Relaxed structures: RuAl

In RuAl, a fraction x of the Al atoms was replaced by Ti. Every composition used one cell of 8 atoms with 4 of these sites, and the atoms and the lattice relaxed.

Ru4TiAl3 (Im-3m), relaxed in PBEsol (Quantum ESPRESSO):
{"group": "Im-3m", "cell": {"a": 5.985}, "sites": [["Al", "6b", 0, 0, 0.5], ["Ru", "8c", 0.25, 0.25, 0.25], ["Ti", "2a", 0, 0, 0]]}

Ru2TiAl (P4/mmm), relaxed in r2SCAN (VASP):
{"group": "P4/mmm", "cell": {"a": 4.258, "c": 3.052}, "sites": [["Al", "1c", 0.5, 0.5, 0], ["Ru", "2e", 0, 0.5, 0.5], ["Ti", "1a", 0, 0, 0]]}

Ru4Ti3Al (Im-3m), relaxed in r2SCAN (VASP):
{"group": "Im-3m", "cell": {"a": 6.09}, "sites": [["Al", "2a", 0, 0, 0], ["Ru", "8c", 0.25, 0.25, 0.25], ["Ti", "6b", 0, 0, 0.5]]}

Ru4Ti3Al (Im-3m), relaxed in PBEsol (Quantum ESPRESSO):
{"group": "Im-3m", "cell": {"a": 6.05}, "sites": [["Al", "2a", 0, 0, 0], ["Ru", "8c", 0.25, 0.25, 0.25], ["Ti", "6b", 0, 0, 0.5]]}
